Relaxed structures: Si2CGe

One point defect at a time was put into Si2CGe: Si-on-C antisite; C-on-Si antisite (3-fold site). The perfect cell has 36 atoms. Its lattice was held, and the atoms relaxed.

Si2CGe (P3m1), relaxed in PBEsol (GPAW):
{"group": "P3m1", "cell": {"a": 3.416, "c": 5.968}, "sites": [["C", "1c", "2/3", "1/3", 0.1255], ["Ge", "1b", "1/3", "2/3", 0.6392], ["Si", "1b", "1/3", "2/3", 0.0394], ["Si", "1c", "2/3", "1/3", 0.4459]]}

A neutral Si-on-C antisite in Si2CGe (P3m1), 36-atom cell, relaxed in PBEsol (GPAW):
{"group": "R3m", "cell": {"a": 10.247, "c": 17.904}, "sites": [["C", "3a", 0, 0, 0.0675], ["C", "3a", 0, 0, 0.4043], ["C", "18c", 0.0035, 0.3417, 0.7367], ["Ge", "9b", 0.0991, 0.5495, 0.2278], ["Ge", "9b", 0.1048, 0.5524, 0.5669], ["Ge", "9b", 0.1104, 0.2208, 0.2321], ["Si", "3a", 0, 0, 0.2976], ["Si", "3a", 0, 0, 0.6098], ["Si", "3a", 0, 0, 0.7363], ["Si", "3a", 0, 0, 0.9597], ["Si", "9b", 0.0788, 0.5394, 0.4356], ["Si", "9b", 0.1093, 0.5546, 0.0966], ["Si", "9b", 0.1102, 0.2204, 0.0977], ["Si", "18c", 0.0024, 0.3344, 0.2975]]}

A neutral Si-on-C antisite in Si2CGe (P3m1), 36-atom cell, relaxed in LDA (CP2K):
{"group": "R3m", "cell": {"a": 10.192, "c": 17.57}, "sites": [["C", "3a", 0, 0, 0.0674], ["C", "3a", 0, 0, 0.4038], ["C", "18c", 0.0038, 0.3417, 0.7361], ["Ge", "9b", 0.1002, 0.5501, 0.2296], ["Ge", "9b", 0.1058, 0.5529, 0.5676], ["Ge", "9b", 0.1106, 0.2213, 0.2334], ["Si", "3a", 0, 0, 0.2959], ["Si", "3a", 0, 0, 0.6084], ["Si", "3a", 0, 0, 0.7359], ["Si", "3a", 0, 0, 0.9582], ["Si", "9b", 0.0799, 0.54, 0.4358], ["Si", "9b", 0.1092, 0.5546, 0.0981], ["Si", "9b", 0.1107, 0.2214, 0.0984], ["Si", "18c", 0.0012, 0.3336, 0.2958]]}

A neutral C-on-Si antisite (3-fold site) in Si2CGe (P3m1), 36-atom cell, relaxed in PBEsol (GPAW):
{"group": "R3m", "cell": {"a": 10.247, "c": 17.904}, "sites": [["C", "3a", 0, 0, 0.8616], ["C", "9b", 0.1874, 0.0937, 0.8428], ["C", "9b", 0.2212, 0.4423, 0.1802], ["C", "9b", 0.2222, 0.4444, 0.8531], ["Ge", "3a", 0, 0, 0.3485], ["Ge", "3a", 0, 0, 0.6707], ["Ge", "3a", 0, 0, 0.9712], ["Ge", "18c", 0.0235, 0.3428, 0.6787], ["Si", "3a", 0, 0, 0.2171], ["Si", "3a", 0, 0, 0.539], ["Si", "9b", 0.1671, 0.0836, 0.0819], ["Si", "9b", 0.2172, 0.4344, 0.0738], ["Si", "9b", 0.2216, 0.1108, 0.7378], ["Si", "18c", 0.0031, 0.3246, 0.8768]]}

A neutral C-on-Si antisite (3-fold site) in Si2CGe (P3m1), 36-atom cell, relaxed in LDA (CP2K):
{"group": "R3m", "cell": {"a": 10.192, "c": 17.57}, "sites": [["C", "3a", 0, 0, 0.8632], ["C", "9b", 0.1883, 0.0941, 0.8435], ["C", "9b", 0.2214, 0.1107, 0.1848], ["C", "9b", 0.2215, 0.443, 0.1801], ["Ge", "3a", 0, 0, 0.3474], ["Ge", "3a", 0, 0, 0.6716], ["Ge", "3a", 0, 0, 0.9731], ["Ge", "18c", 0.0163, 0.3403, 0.6802], ["Si", "3a", 0, 0, 0.2151], ["Si", "3a", 0, 0, 0.5403], ["Si", "9b", 0.1748, 0.0874, 0.0779], ["Si", "9b", 0.2183, 0.1092, 0.7376], ["Si", "9b", 0.2191, 0.4382, 0.0729], ["Si", "18c", 0.0045, 0.3266, 0.8779]]}
